Trigonal In7PBi4Sb2 from first principles

This crystal was built from In7PAs4Sb2 (R3m; itself made from InAs by substitution) by replacing As by Bi.

We optimised the atoms and lattice with plane-wave PBEsol in our DFT code, keeping the symmetry. For comparison we relaxed it with the hybrid HSE06 (our DFT code) and the machine-learned potential SevenNet-l3i5.

Computing times, on virtual CPUs of a shared AMD EPYC server
Method | k-points | One run
PBEsol (our DFT code) | 7×7×7 | 2.7 min on 2 CPUs
r2SCAN (VASP) | 7×7×7 | not given
HSE12s (our DFT code) | 4×4×4 | 1.7 min on 8 CPUs
HSE06 (our DFT code) | 7×7×7 | 4.5 min on 16 CPUs
SevenNet-l3i5 | n/a | under 1 s on 1 CPU
One run is the wall time to compute the 14-atom cell from scratch, at fixed geometry with those k-points, plus any analysis of its bands, orbitals and charges, which differs between methods.

The formation energy's elemental references include orthorhombic P. HSE06 tends to make a metal's bands too wide and its moments too large, so a GGA is often nearer to measurement. The density of states is a broadened average over interpolated bands, and can be 20% or more from the value at the Fermi level itself.

data_In7PBi4Sb2
_symmetry_space_group_name_H-M 'R3m'
_symmetry_Int_Tables_number 160
_cell_length_a 4.625
_cell_length_b 4.625
_cell_length_c 79.516
_cell_angle_alpha 90
_cell_angle_beta 90
_cell_angle_gamma 120
loop_
_atom_site_label
_atom_site_fract_x
_atom_site_fract_y
_atom_site_fract_z
P1 0 0 0.7139
Bi1 0 0 0.0028
Bi2 0 0 0.2866
Bi3 0 0 0.1424
Bi4 0 0 0.4262
In1 0 0 0.3231
In2 0 0 0.6068
In3 0 0 0.8928
In4 0 0 0.1789
In5 0 0 0.4625
In6 0 0 0.7461
In7 0 0 0.0395
Sb1 0 0 0.5713
Sb2 0 0 0.8573

At 0 K, SevenNet-l3i5 finds no imaginary vibration in a supercell of 56 atoms. In PBEsol it is unstable against its elements.

Method | Formation energy (eV/atom) | Volume per atom (Å³) | Bulk modulus (GPa) | Density of states within 0.4 eV of E_F (states/eV per atom)
PBEsol | 0.022 | 35.07 | n/a | 0.12
HSE06 | −0.107 | 35.48 | n/a | 0.06
SevenNet-l3i5 | −0.018 | 37.38 | 39 | n/a

It has no band gap in PBEsol. It has none in HSE06 either.